Ba2MgCu3Sb2P2 (Pmm2)

Ba2MgCu3Sb2P2 was built from Ba2MgCu3Sb4 (P-4m2) by making a 1 + 1 superlattice of Sb and P (100) planes.

Method
We optimised the atoms and lattice with plane-wave PBEsol in VASP, keeping the symmetry. We then ran the hybrid HSE06 (VASP) and TASK (VASP) on the result. For comparison we relaxed it with the machine-learned potential PET-OMAD-S.

Computing times, on virtual CPUs of a shared Intel Xeon server
Method | k-points | One run
PBEsol (VASP) | 7×7×3 | 3.2 min on 2 CPUs
TASK (VASP) | 7×7×3 | 5.5 min on 4 CPUs
r2SCAN (VASP) | 7×7×3 | 4.6 min on 8 CPUs
HSE06 (VASP) | 8×8×4 | 76 min on 16 CPUs
PET-OMAD-S | n/a | under 1 s on 1 CPU
One run is the wall time to compute the 10-atom cell from scratch, at fixed geometry with those k-points, plus any analysis of its bands, orbitals and charges, which differs between methods. HSE06 (VASP) takes its exact exchange from every second k-point along each axis.

A machine-learned potential finds that this structure, once disturbed, distorts and gains at least 12 meV per atom. The formation energy's elemental references include orthorhombic P. HSE06 tends to make a metal's bands too wide and its moments too large, so a GGA is often nearer to measurement. TASK is a meta-GGA for band gaps, whose exchange depends strongly on the kinetic energy density, with LDA correlation. The density of states is a broadened average over interpolated bands, and can be 20% or more from the value at the Fermi level itself.

Structure
The crystal is orthorhombic (Pmm2). Its primitive cell in POSCAR format:
Ba2MgCu3Sb2P2
1.0
-4.5532 0 0
0 0 -4.4125
0 -10.6058 0
Mg Cu P Sb Ba
1 3 2 2 2
Direct
0 0 0.0164
0.5 0.5 0.0136
0.5 0 0.6081
0 0.5 0.3684
0.5 0.5 0.4947
0 0.5 0.1456
0 0 0.4952
0.5 0 0.8634
0.5 0 0.2558
0 0.5 0.7387

Properties
Method | Formation energy (eV/atom) | Volume per atom (Å³) | Density of states within 0.4 eV of E_F (states/eV per atom)
PBEsol | −0.566 | 21.31 | 0.20
HSE06 | n/a | n/a | 0.11
PET-OMAD-S | −0.555 | 21.27 | n/a
TASK | n/a | n/a | 0.14

It has no band gap in PBEsol. It has none in HSE06 either.

Stability
At 0 K, PET-OMAD-S finds it unstable, with imaginary vibration at the zone centre (down to 50i cm⁻¹).